Relaxed structures: Ag2Cu3

Shear strain was applied to Ag2Cu3 between [1-100] and [0001]. The strain is the decrease of the right angle between them, in hundredths of a radian. Indices refer to the conventional cell of the ordered crystal (R-3m). On the cubic axes of the simpler crystal in which Cu and Ag aren't told apart, [0001] is of the type <111> and [1-100] is of the type <211>. Only the atoms relaxed in the strained cells.

Ag2Cu3 (R-3m), +1.12% shear strain between [1-100] and [0001], relaxed in r2SCAN (VASP):
{"group": "C2/m", "cell": {"a": 4.752, "b": 2.744, "c": 10.85, "beta": 97.75}, "sites": [["Ag", "4i", 0.2075, 0, 0.6159], ["Cu", "2a", 0, 0, 0], ["Cu", "4i", 0.1093, 0.5, 0.8211]]}

Ag2Cu3 (R-3m), +1.12% shear strain between [1-100] and [0001], relaxed in PBEsol (VASP):
{"group": "C2/m", "cell": {"a": 4.707, "b": 2.718, "c": 10.785, "beta": 97.72}, "sites": [["Ag", "4i", 0.2068, 0, 0.6146], ["Cu", "2a", 0, 0, 0], ["Cu", "4i", 0.1083, 0.5, 0.8195]]}

Ag2Cu3 (R-3m), +2.25% shear strain between [1-100] and [0001], relaxed in r2SCAN (VASP):
{"group": "C2/m", "cell": {"a": 4.752, "b": 2.744, "c": 10.833, "beta": 97.12}, "sites": [["Ag", "4i", 0.21, 0, 0.616], ["Cu", "2a", 0, 0, 0], ["Cu", "4i", 0.1117, 0.5, 0.8212]]}

Ag2Cu3 (R-3m), +2.25% shear strain between [1-100] and [0001], relaxed in PBEsol (VASP):
{"group": "C2/m", "cell": {"a": 4.708, "b": 2.718, "c": 10.768, "beta": 97.09}, "sites": [["Ag", "4i", 0.2096, 0, 0.6146], ["Cu", "2a", 0, 0, 0], ["Cu", "4i", 0.1108, 0.5, 0.8195]]}

Ag2Cu3 (R-3m), +3.38% shear strain between [1-100] and [0001], relaxed in r2SCAN (VASP):
{"group": "C2/m", "cell": {"a": 4.753, "b": 2.744, "c": 10.816, "beta": 96.48}, "sites": [["Ag", "4i", 0.2127, 0, 0.616], ["Cu", "2a", 0, 0, 0], ["Cu", "4i", 0.1138, 0.5, 0.8213]]}

Ag2Cu3 (R-3m), +3.38% shear strain between [1-100] and [0001], relaxed in PBEsol (VASP):
{"group": "C2/m", "cell": {"a": 4.708, "b": 2.718, "c": 10.752, "beta": 96.45}, "sites": [["Ag", "4i", 0.2117, 0, 0.6147], ["Cu", "2a", 0, 0, 0], ["Cu", "4i", 0.1128, 0.5, 0.8196]]}
